Relaxed structures: InAu3O2

A uniaxial stress strained InAu3O2 along [001]. Positive strain is tensile. Indices refer to the conventional cell of the ordered crystal (Pmma). The atoms and the rest of the lattice relaxed, so that the only stress is the imposed one.

InAu3O2 (Pmma), relaxed in r2SCAN (VASP):
{"group": "Pmma", "cell": {"a": 7.633, "b": 6.121, "c": 4.959}, "sites": [["Au", "2b", 0, 0.5, 0], ["Au", "4k", 0.25, 0.2482, 0.553], ["In", "2a", 0, 0, 0], ["O", "2e", 0.25, 0, 0.2872], ["O", "2f", 0.25, 0.5, 0.83]]}

InAu3O2 (Pmma), +0.75% uniaxial strain along [001], relaxed in r2SCAN (VASP):
{"group": "Pmma", "cell": {"a": 7.599, "b": 6.112, "c": 4.996}, "sites": [["Au", "2b", 0, 0.5, 0], ["Au", "4k", 0.25, 0.2482, 0.5526], ["In", "2a", 0, 0, 0], ["O", "2e", 0.25, 0, 0.2882], ["O", "2f", 0.25, 0.5, 0.8281]]}

InAu3O2 (Pmma), +0.75% uniaxial strain along [001], relaxed in PBEsol (VASP):
{"group": "Pmma", "cell": {"a": 7.764, "b": 5.934, "c": 4.86}, "sites": [["Au", "2b", 0, 0.5, 0], ["Au", "4k", 0.25, 0.2492, 0.5525], ["In", "2a", 0, 0, 0], ["O", "2e", 0.25, 0, 0.274], ["O", "2f", 0.25, 0.5, 0.8428]]}

InAu3O2 (Pmma), +1.5% uniaxial strain along [001], relaxed in r2SCAN (VASP):
{"group": "Pmma", "cell": {"a": 7.56, "b": 6.106, "c": 5.033}, "sites": [["Au", "2b", 0, 0.5, 0], ["Au", "4k", 0.25, 0.2481, 0.5521], ["In", "2a", 0, 0, 0], ["O", "2e", 0.25, 0, 0.2893], ["O", "2f", 0.25, 0.5, 0.8262]]}

InAu3O2 (Pmma), +1.5% uniaxial strain along [001], relaxed in PBEsol (VASP):
{"group": "Pmma", "cell": {"a": 7.728, "b": 5.929, "c": 4.896}, "sites": [["Au", "2b", 0, 0.5, 0], ["Au", "4k", 0.25, 0.2492, 0.5521], ["In", "2a", 0, 0, 0], ["O", "2e", 0.25, 0, 0.2753], ["O", "2f", 0.25, 0.5, 0.8406]]}

InAu3O2 (Pmma), +2.25% uniaxial strain along [001], relaxed in r2SCAN (VASP):
{"group": "Pmma", "cell": {"a": 7.524, "b": 6.097, "c": 5.071}, "sites": [["Au", "2b", 0, 0.5, 0], ["Au", "4k", 0.25, 0.2481, 0.5516], ["In", "2a", 0, 0, 0], ["O", "2e", 0.25, 0, 0.2903], ["O", "2f", 0.25, 0.5, 0.8242]]}

InAu3O2 (Pmma), +2.25% uniaxial strain along [001], relaxed in PBEsol (VASP):
{"group": "Pmma", "cell": {"a": 7.691, "b": 5.926, "c": 4.932}, "sites": [["Au", "2b", 0, 0.5, 0], ["Au", "4k", 0.25, 0.2491, 0.5517], ["In", "2a", 0, 0, 0], ["O", "2e", 0.25, 0, 0.2768], ["O", "2f", 0.25, 0.5, 0.8384]]}

InAu3O2 (Pmma), +2.25% uniaxial strain along [001], other dimensions held, relaxed in r2SCAN (VASP):
{"group": "Pmma", "cell": {"a": 7.632, "b": 6.121, "c": 5.071}, "sites": [["Au", "2b", 0, 0.5, 0], ["Au", "4k", 0.25, 0.2478, 0.5553], ["In", "2a", 0, 0, 0], ["O", "2e", 0.25, 0, 0.294], ["O", "2f", 0.25, 0.5, 0.8279]]}

InAu3O2 (Pmma), +2.25% uniaxial strain along [001], other dimensions held, relaxed in PBEsol (VASP):
{"group": "Pmma", "cell": {"a": 7.799, "b": 5.939, "c": 4.932}, "sites": [["Au", "2b", 0, 0.5, 0], ["Au", "4k", 0.25, 0.2489, 0.5552], ["In", "2a", 0, 0, 0], ["O", "2e", 0.25, 0, 0.2799], ["O", "2f", 0.25, 0.5, 0.842]]}
